Computed properties of SrZn2AgGa (I4mm)

This crystal was derived from SrZn2InGa (I4mm) by replacing In by Ag.

Structure relaxed by r2SCAN in our DFT code. Relaxed separately: PBEsol (our DFT code).

Computing times, on virtual CPUs of a shared AMD EPYC server
Method | k-points | One run
r2SCAN (our DFT code) | 9×9×9 | 72 s on 1 CPU
PBEsol (our DFT code) | 9×9×9 | 44 s on 1 CPU
r2SCAN-L (VASP) | 9×9×9 | not given
r2SCAN+SOC (our DFT code) | 9×9×9 | 1.9 min on 1 CPU
HSE06 (our DFT code) | 7×7×7 | 52 s on 4 CPUs
HSEsol (our DFT code) | 7×7×7 | 68 s on 4 CPUs
One run is the wall time to compute the 5-atom cell from scratch, at fixed geometry with those k-points, plus any analysis of its bands, orbitals and charges, which differs between methods.

The plasma energy is the unscreened one, from the bands' slopes on the Fermi surface, which was sampled on a fine grid of its own, and not on the k-mesh. It is not the plasmon's energy, which is shifted by transitions between bands. Among metals that have been measured, Drude fits to optical data mostly come within 10% of such values for simple and noble metals. They are up to about 40% lower for transition metals and their compounds, and lower still for strongly correlated ones. The mean over directions is a root mean square. The product ρλ of resistivity and mean free path follows from the Fermi surface alone, which was sampled on a fine grid of its own, and not on the k-mesh. It assumes one mean free path λ for all electrons, and gives neither ρ nor λ by itself. The smaller it is, the less resistivity a thin film's or wire's surfaces add. As a guide to real films it is rough: among metals that have been measured, fits to resistivity against thickness match it for some, and are larger for most, at times tenfold. The mean over directions is a harmonic one.

{"space_group": "I4mm (No. 107)", "abc_angstrom": [4.418, 4.418, 10.746], "angles": [90, 90, 90], "sites": [["Zn", "4b", 0, 0.5, 0.2625], ["Ga", "2a", 0, 0, 0.3806], ["Sr", "2a", 0, 0, 0.0057], ["Ag", "2a", 0, 0, 0.6258]]}

Property | r2SCAN | PBEsol
Formation energy (eV/atom) | −0.297 | −0.272
Volume per atom (Å³) | 20.98 | 20.44
Drude plasma energy (mean over directions), in eV | 5.38 | 5.47
Resistivity times mean free path, ρλ (mean over directions), in 10⁻¹⁶ Ω m² | 13.3 | 12.3

It has no band gap in r2SCAN. It has none in HSE06 or HSEsol either.

At 0 K, PBEsol finds an imaginary vibration in a supercell of 135 atoms, which may only come from too few k-points.